Relaxed structures: MgCdSSe

Biaxial strain was applied to MgCdSSe in the (010) plane. Positive strain is tensile. Indices refer to the conventional cell of the ordered crystal (Pmm2). On the tetragonal axes of the simpler crystal in which Mg and Cd aren't told apart, (010) is of the type {100}. The atoms and the rest of the lattice relaxed, so that the only stress is the imposed one.

MgCdSSe (Pmm2), relaxed in BEEF-vdW (VASP):
{"group": "Pmm2", "cell": {"a": 4.224, "b": 4.249, "c": 5.955}, "sites": [["Cd", "1a", 0, 0, 0.9875], ["Mg", "1d", 0.5, 0.5, 0.5139], ["S", "1b", 0, 0.5, 0.734], ["Se", "1c", 0.5, 0, 0.2646]]}

MgCdSSe (Pmm2), -0.8% biaxial strain in the (010) plane, relaxed in r2SCAN (VASP):
{"group": "Pmm2", "cell": {"a": 4.139, "b": 4.226, "c": 5.821}, "sites": [["Cd", "1a", 0, 0, 0.9857], ["Mg", "1d", 0.5, 0.5, 0.5116], ["S", "1b", 0, 0.5, 0.7378], ["Se", "1c", 0.5, 0, 0.265]]}

MgCdSSe (Pmm2), -0.8% biaxial strain in the (010) plane, relaxed in PBEsol (VASP):
{"group": "Pmm2", "cell": {"a": 4.133, "b": 4.207, "c": 5.779}, "sites": [["Cd", "1a", 0, 0, 0.9854], ["Mg", "1d", 0.5, 0.5, 0.5124], ["S", "1b", 0, 0.5, 0.74], ["Se", "1c", 0.5, 0, 0.2622]]}

MgCdSSe (Pmm2), -0.8% biaxial strain in the (010) plane, relaxed in BEEF-vdW (VASP):
{"group": "Pmm2", "cell": {"a": 4.191, "b": 4.28, "c": 5.907}, "sites": [["Cd", "1a", 0, 0, 0.9857], ["Mg", "1d", 0.5, 0.5, 0.5126], ["S", "1b", 0, 0.5, 0.7353], ["Se", "1c", 0.5, 0, 0.2664]]}

MgCdSSe (Pmm2), +0.8% biaxial strain in the (010) plane, relaxed in r2SCAN (VASP):
{"group": "Pmm2", "cell": {"a": 4.162, "b": 4.206, "c": 5.914}, "sites": [["Cd", "1a", 0, 0, 0.0104], ["Mg", "1d", 0.5, 0.5, 0.4857], ["S", "1c", 0.5, 0, 0.265], ["Se", "1b", 0, 0.5, 0.7389]]}

MgCdSSe (Pmm2), +0.8% biaxial strain in the (010) plane, relaxed in PBEsol (VASP):
{"group": "Pmm2", "cell": {"a": 4.141, "b": 4.199, "c": 5.872}, "sites": [["Cd", "1a", 0, 0, 0.0106], ["Mg", "1d", 0.5, 0.5, 0.4848], ["S", "1c", 0.5, 0, 0.2629], ["Se", "1b", 0, 0.5, 0.7418]]}

MgCdSSe (Pmm2), +0.8% biaxial strain in the (010) plane, relaxed in BEEF-vdW (VASP):
{"group": "Pmm2", "cell": {"a": 4.219, "b": 4.259, "c": 6.002}, "sites": [["Cd", "1a", 0, 0, 0.0108], ["Mg", "1d", 0.5, 0.5, 0.485], ["S", "1c", 0.5, 0, 0.2672], ["Se", "1b", 0, 0.5, 0.7371]]}

MgCdSSe (Pmm2), +1.6% biaxial strain in the (010) plane, relaxed in r2SCAN (VASP):
{"group": "Pmm2", "cell": {"a": 4.132, "b": 4.24, "c": 5.961}, "sites": [["Cd", "1a", 0, 0, 0.0087], ["Mg", "1d", 0.5, 0.5, 0.4846], ["S", "1c", 0.5, 0, 0.2661], ["Se", "1b", 0, 0.5, 0.7406]]}

MgCdSSe (Pmm2), +1.6% biaxial strain in the (010) plane, relaxed in PBEsol (VASP):
{"group": "Pmm2", "cell": {"a": 4.11, "b": 4.233, "c": 5.919}, "sites": [["Cd", "1a", 0, 0, 0.0088], ["Mg", "1d", 0.5, 0.5, 0.4836], ["S", "1c", 0.5, 0, 0.2641], ["Se", "1b", 0, 0.5, 0.7436]]}

MgCdSSe (Pmm2), +1.6% biaxial strain in the (010) plane, relaxed in BEEF-vdW (VASP):
{"group": "Pmm2", "cell": {"a": 4.191, "b": 4.293, "c": 6.05}, "sites": [["Cd", "1a", 0, 0, 0.0092], ["Mg", "1d", 0.5, 0.5, 0.4841], ["S", "1c", 0.5, 0, 0.2682], ["Se", "1b", 0, 0.5, 0.7386]]}

MgCdSSe (Pmm2), +1.6% biaxial strain in the (010) plane, other dimensions held, relaxed in r2SCAN (VASP):
{"group": "Pmm2", "cell": {"a": 4.193, "b": 4.24, "c": 5.961}, "sites": [["Cd", "1a", 0, 0, 0.0103], ["Mg", "1d", 0.5, 0.5, 0.4859], ["S", "1c", 0.5, 0, 0.2646], ["Se", "1b", 0, 0.5, 0.7393]]}

MgCdSSe (Pmm2), +1.6% biaxial strain in the (010) plane, other dimensions held, relaxed in PBEsol (VASP):
{"group": "Pmm2", "cell": {"a": 4.174, "b": 4.233, "c": 5.919}, "sites": [["Cd", "1a", 0, 0, 0.0104], ["Mg", "1d", 0.5, 0.5, 0.485], ["S", "1c", 0.5, 0, 0.2623], ["Se", "1b", 0, 0.5, 0.7423]]}

MgCdSSe (Pmm2), +1.6% biaxial strain in the (010) plane, other dimensions held, relaxed in BEEF-vdW (VASP):
{"group": "Pmm2", "cell": {"a": 4.249, "b": 4.293, "c": 6.05}, "sites": [["Cd", "1a", 0, 0, 0.0106], ["Mg", "1d", 0.5, 0.5, 0.4851], ["S", "1c", 0.5, 0, 0.267], ["Se", "1b", 0, 0.5, 0.7374]]}
